Relaxed structures: In2PSb

In In2PSb, one P atom in 9 (6-fold site) was replaced by Ge, As or Te. All runs used one cell of 36 atoms, in which the atoms and the lattice relaxed.

In2PSb (P-1), relaxed in PBEsol:
{"group": "P-1", "cell": {"a": 3.987, "b": 7.685, "c": 10.416, "alpha": 107.27, "beta": 100.95, "gamma": 90.09}, "sites": [["In", "2i", 0.0766, 0.7176, 0.1525], ["In", "2i", 0.2154, 0.1318, 0.4289], ["In", "2i", 0.4191, 0.7253, 0.8389], ["P", "1e", 0.5, 0.5, 0], ["P", "2i", 0.3353, 0.0954, 0.6724], ["Sb", "1a", 0, 0, 0], ["Sb", "2i", 0.1893, 0.4745, 0.3801]]}

Ge substituting for P (6-fold site) in In2PSb (P-1), 1 in 9, relaxed in PBEsol:
{"group": "P-1", "cell": {"a": 8.728, "b": 10.454, "c": 11.107, "alpha": 85.73, "beta": 73.25, "gamma": 68.92}, "sites": [["Ge", "1f", 0.5, 0, 0.5], ["In", "2i", 0.0425, 0.84, 0.7321], ["In", "2i", 0.1558, 0.1531, 0.6207], ["In", "2i", 0.1591, 0.569, 0.4722], ["In", "2i", 0.1719, 0.4304, 0.1928], ["In", "2i", 0.172, 0.8492, 0.0475], ["In", "2i", 0.2857, 0.1621, 0.9295], ["In", "2i", 0.3734, 0.8427, 0.3937], ["In", "2i", 0.4924, 0.5704, 0.1414], ["In", "2i", 0.4971, 0.1547, 0.2807], ["P", "2i", 0.1565, 0.673, 0.2453], ["P", "2i", 0.1628, 0.999, 0.8362], ["P", "2i", 0.1731, 0.3287, 0.4169], ["P", "2i", 0.4928, 0.6702, 0.9147], ["Sb", "1b", 0, 0, 0.5], ["Sb", "2i", 0.0479, 0.6186, 0.9266], ["Sb", "2i", 0.2894, 0.3834, 0.7364], ["Sb", "2i", 0.3342, 0.002, 0.1612], ["Sb", "2i", 0.3775, 0.6236, 0.5895]]}

Ge substituting for P (6-fold site) in In2PSb (P-1), 1 in 9, relaxed in r2SCAN:
{"group": "P-1", "cell": {"a": 8.912, "b": 10.678, "c": 11.332, "alpha": 84.31, "beta": 72.53, "gamma": 67.53}, "sites": [["Ge", "1f", 0.5, 0, 0.5], ["In", "2i", 0.0444, 0.8443, 0.7334], ["In", "2i", 0.1534, 0.1499, 0.6183], ["In", "2i", 0.1542, 0.5706, 0.4703], ["In", "2i", 0.1755, 0.853, 0.0509], ["In", "2i", 0.1755, 0.4305, 0.1959], ["In", "2i", 0.2881, 0.1558, 0.9308], ["In", "2i", 0.3749, 0.8466, 0.3977], ["In", "2i", 0.4881, 0.5701, 0.1384], ["In", "2i", 0.4933, 0.1516, 0.2793], ["P", "2i", 0.1546, 0.6701, 0.2432], ["P", "2i", 0.1622, 0.9992, 0.8385], ["P", "2i", 0.1752, 0.3336, 0.419], ["P", "2i", 0.4913, 0.6676, 0.9124], ["Sb", "1b", 0, 0, 0.5], ["Sb", "2i", 0.0351, 0.6158, 0.9203], ["Sb", "2i", 0.3006, 0.3853, 0.7456], ["Sb", "2i", 0.3325, 0.0005, 0.1641], ["Sb", "2i", 0.3663, 0.6185, 0.5839]]}

Ge substituting for P (6-fold site) in In2PSb (P-1), 1 in 9, relaxed in HSE06:
{"group": "P-1", "cell": {"a": 8.897, "b": 10.665, "c": 11.305, "alpha": 84.26, "beta": 72.52, "gamma": 67.61}, "sites": [["Ge", "1f", 0.5, 0, 0.5], ["In", "2i", 0.043, 0.8446, 0.733], ["In", "2i", 0.1525, 0.5723, 0.4703], ["In", "2i", 0.1535, 0.1498, 0.6187], ["In", "2i", 0.175, 0.8539, 0.0513], ["In", "2i", 0.1765, 0.429, 0.1958], ["In", "2i", 0.2884, 0.1557, 0.93], ["In", "2i", 0.373, 0.8478, 0.3967], ["In", "2i", 0.4868, 0.5715, 0.1388], ["In", "2i", 0.4951, 0.1522, 0.2791], ["P", "2i", 0.1534, 0.6698, 0.2418], ["P", "2i", 0.1616, 0.9986, 0.8392], ["P", "2i", 0.1764, 0.3344, 0.4194], ["P", "2i", 0.4907, 0.6668, 0.9118], ["Sb", "1b", 0, 0, 0.5], ["Sb", "2i", 0.0372, 0.6133, 0.9201], ["Sb", "2i", 0.2989, 0.3879, 0.7453], ["Sb", "2i", 0.3331, 0.0007, 0.1631], ["Sb", "2i", 0.3678, 0.617, 0.5831]]}

As substituting for P (6-fold site) in In2PSb (P-1), 1 in 9, relaxed in PBEsol:
{"group": "P-1", "cell": {"a": 8.686, "b": 10.433, "c": 11.1, "alpha": 86.15, "beta": 73.52, "gamma": 69.35}, "sites": [["As", "1f", 0.5, 0, 0.5], ["In", "2i", 0.0422, 0.8391, 0.7311], ["In", "2i", 0.156, 0.1543, 0.6216], ["In", "2i", 0.1594, 0.5689, 0.473], ["In", "2i", 0.17, 0.8475, 0.0465], ["In", "2i", 0.1734, 0.4303, 0.194], ["In", "2i", 0.2891, 0.1609, 0.9334], ["In", "2i", 0.3718, 0.8356, 0.3935], ["In", "2i", 0.4945, 0.5702, 0.1394], ["In", "2i", 0.4962, 0.1545, 0.2812], ["P", "2i", 0.1599, 0.6727, 0.2473], ["P", "2i", 0.1657, 0.9995, 0.8334], ["P", "2i", 0.1745, 0.3271, 0.4183], ["P", "2i", 0.4917, 0.6714, 0.915], ["Sb", "1b", 0, 0, 0.5], ["Sb", "2i", 0.046, 0.62, 0.9275], ["Sb", "2i", 0.2866, 0.3813, 0.7381], ["Sb", "2i", 0.3335, 0.0004, 0.1643], ["Sb", "2i", 0.3791, 0.6203, 0.5936]]}

As substituting for P (6-fold site) in In2PSb (P-1), 1 in 9, relaxed in r2SCAN:
{"group": "P-1", "cell": {"a": 8.868, "b": 10.652, "c": 11.324, "alpha": 84.79, "beta": 72.83, "gamma": 67.96}, "sites": [["As", "1f", 0.5, 0, 0.5], ["In", "2i", 0.0428, 0.8438, 0.7326], ["In", "2i", 0.1531, 0.1509, 0.6191], ["In", "2i", 0.1552, 0.5697, 0.4706], ["In", "2i", 0.1731, 0.8506, 0.049], ["In", "2i", 0.177, 0.4298, 0.1967], ["In", "2i", 0.2894, 0.1559, 0.933], ["In", "2i", 0.3727, 0.841, 0.3958], ["In", "2i", 0.4894, 0.571, 0.137], ["In", "2i", 0.4926, 0.1509, 0.2787], ["P", "2i", 0.157, 0.6691, 0.2451], ["P", "2i", 0.166, 0.9994, 0.8339], ["P", "2i", 0.1764, 0.3312, 0.4204], ["P", "2i", 0.4902, 0.6678, 0.9125], ["Sb", "1b", 0, 0, 0.5], ["Sb", "2i", 0.0343, 0.6172, 0.9208], ["Sb", "2i", 0.2983, 0.384, 0.7458], ["Sb", "2i", 0.3333, 0.9997, 0.1653], ["Sb", "2i", 0.3677, 0.6167, 0.5868]]}

As substituting for P (6-fold site) in In2PSb (P-1), 1 in 9, relaxed in HSE06:
{"group": "P-1", "cell": {"a": 8.847, "b": 10.633, "c": 11.3, "alpha": 84.83, "beta": 72.87, "gamma": 68.04}, "sites": [["As", "1f", 0.5, 0, 0.5], ["In", "2i", 0.041, 0.8441, 0.7321], ["In", "2i", 0.1537, 0.1505, 0.6196], ["In", "2i", 0.1537, 0.5714, 0.4704], ["In", "2i", 0.1721, 0.8511, 0.0486], ["In", "2i", 0.1783, 0.4282, 0.1969], ["In", "2i", 0.2904, 0.1555, 0.9332], ["In", "2i", 0.3711, 0.8414, 0.395], ["In", "2i", 0.488, 0.5729, 0.1368], ["In", "2i", 0.4936, 0.1506, 0.2787], ["P", "2i", 0.1558, 0.6689, 0.2442], ["P", "2i", 0.1659, 0.9992, 0.8339], ["P", "2i", 0.1777, 0.3316, 0.421], ["P", "2i", 0.489, 0.6672, 0.9117], ["Sb", "1b", 0, 0, 0.5], ["Sb", "2i", 0.0359, 0.6147, 0.9207], ["Sb", "2i", 0.2966, 0.3866, 0.7456], ["Sb", "2i", 0.3335, 0.9996, 0.165], ["Sb", "2i", 0.3693, 0.6144, 0.5866]]}

Te substituting for P (6-fold site) in In2PSb (P-1), 1 in 9, relaxed in PBEsol:
{"group": "P-1", "cell": {"a": 8.654, "b": 10.439, "c": 11.154, "alpha": 86.6, "beta": 74.51, "gamma": 69.53}, "sites": [["In", "2i", 0.0402, 0.8369, 0.7286], ["In", "2i", 0.1386, 0.1604, 0.6292], ["In", "2i", 0.1628, 0.5597, 0.4764], ["In", "2i", 0.1687, 0.8456, 0.0454], ["In", "2i", 0.1707, 0.4362, 0.1966], ["In", "2i", 0.2903, 0.1617, 0.9323], ["In", "2i", 0.3546, 0.8183, 0.3789], ["In", "2i", 0.49, 0.4417, 0.8619], ["In", "2i", 0.4982, 0.159, 0.2696], ["P", "2i", 0.1641, 0.9989, 0.8337], ["P", "2i", 0.1699, 0.3231, 0.416], ["P", "2i", 0.1767, 0.6736, 0.2511], ["P", "2i", 0.4971, 0.6723, 0.9219], ["Sb", "1b", 0, 0, 0.5], ["Sb", "2i", 0.0443, 0.6204, 0.9298], ["Sb", "2i", 0.2828, 0.3789, 0.7343], ["Sb", "2i", 0.3316, 0.0033, 0.1612], ["Sb", "2i", 0.3806, 0.6226, 0.5954], ["Te", "1f", 0.5, 0, 0.5]]}

Te substituting for P (6-fold site) in In2PSb (P-1), 1 in 9, relaxed in r2SCAN:
{"group": "P-1", "cell": {"a": 8.926, "b": 10.673, "c": 11.395, "alpha": 84.89, "beta": 73.14, "gamma": 68.16}, "sites": [["In", "2i", 0.042, 0.8428, 0.7312], ["In", "2i", 0.1354, 0.1554, 0.6249], ["In", "2i", 0.1556, 0.5639, 0.4745], ["In", "2i", 0.1697, 0.8492, 0.0476], ["In", "2i", 0.1774, 0.4322, 0.1985], ["In", "2i", 0.2902, 0.1562, 0.9321], ["In", "2i", 0.3568, 0.8272, 0.383], ["In", "2i", 0.4931, 0.1521, 0.2643], ["In", "2i", 0.4957, 0.5688, 0.1365], ["P", "2i", 0.1661, 0.9994, 0.8334], ["P", "2i", 0.1665, 0.6685, 0.2472], ["P", "2i", 0.174, 0.3291, 0.4201], ["P", "2i", 0.4918, 0.6653, 0.9151], ["Sb", "1b", 0, 0, 0.5], ["Sb", "2i", 0.0315, 0.616, 0.9201], ["Sb", "2i", 0.2956, 0.3846, 0.7455], ["Sb", "2i", 0.3308, 0.0007, 0.1619], ["Sb", "2i", 0.3675, 0.6162, 0.5868], ["Te", "1f", 0.5, 0, 0.5]]}

Te substituting for P (6-fold site) in In2PSb (P-1), 1 in 9, relaxed in HSEsol:
{"group": "P-1", "cell": {"a": 8.732, "b": 10.471, "c": 11.209, "alpha": 85.54, "beta": 73.61, "gamma": 68.7}, "sites": [["In", "2i", 0.0414, 0.8411, 0.7298], ["In", "2i", 0.1372, 0.1568, 0.6263], ["In", "2i", 0.1576, 0.5644, 0.4755], ["In", "2i", 0.1675, 0.8474, 0.0459], ["In", "2i", 0.1759, 0.4321, 0.1981], ["In", "2i", 0.2916, 0.1579, 0.9323], ["In", "2i", 0.3558, 0.8245, 0.3814], ["In", "2i", 0.4939, 0.1535, 0.2659], ["In", "2i", 0.5, 0.5686, 0.1368], ["P", "2i", 0.1662, 0.9991, 0.833], ["P", "2i", 0.1681, 0.6702, 0.2479], ["P", "2i", 0.1748, 0.3273, 0.4197], ["P", "2i", 0.4908, 0.6668, 0.9159], ["Sb", "1b", 0, 0, 0.5], ["Sb", "2i", 0.035, 0.618, 0.9231], ["Sb", "2i", 0.2908, 0.3825, 0.7413], ["Sb", "2i", 0.3299, 0.0016, 0.1614], ["Sb", "2i", 0.3722, 0.619, 0.5899], ["Te", "1f", 0.5, 0, 0.5]]}

Te substituting for P (6-fold site) in In2PSb (P-1), 1 in 9, relaxed in HSE06:
{"group": "P-1", "cell": {"a": 8.919, "b": 10.672, "c": 11.373, "alpha": 84.79, "beta": 73.04, "gamma": 68.23}, "sites": [["In", "2i", 0.0401, 0.8436, 0.7308], ["In", "2i", 0.1358, 0.1544, 0.6248], ["In", "2i", 0.1537, 0.5655, 0.4746], ["In", "2i", 0.1685, 0.8503, 0.0474], ["In", "2i", 0.179, 0.4307, 0.1989], ["In", "2i", 0.2911, 0.1559, 0.9315], ["In", "2i", 0.3552, 0.8282, 0.3823], ["In", "2i", 0.4934, 0.5718, 0.1363], ["In", "2i", 0.4939, 0.151, 0.2636], ["P", "2i", 0.1646, 0.6684, 0.2464], ["P", "2i", 0.1664, 0.999, 0.8328], ["P", "2i", 0.1754, 0.3295, 0.4213], ["P", "2i", 0.4908, 0.6639, 0.9136], ["Sb", "1b", 0, 0, 0.5], ["Sb", "2i", 0.033, 0.6127, 0.9191], ["Sb", "2i", 0.2938, 0.3883, 0.7458], ["Sb", "2i", 0.3311, 0.0012, 0.1611], ["Sb", "2i", 0.3694, 0.6132, 0.5859], ["Te", "1f", 0.5, 0, 0.5]]}
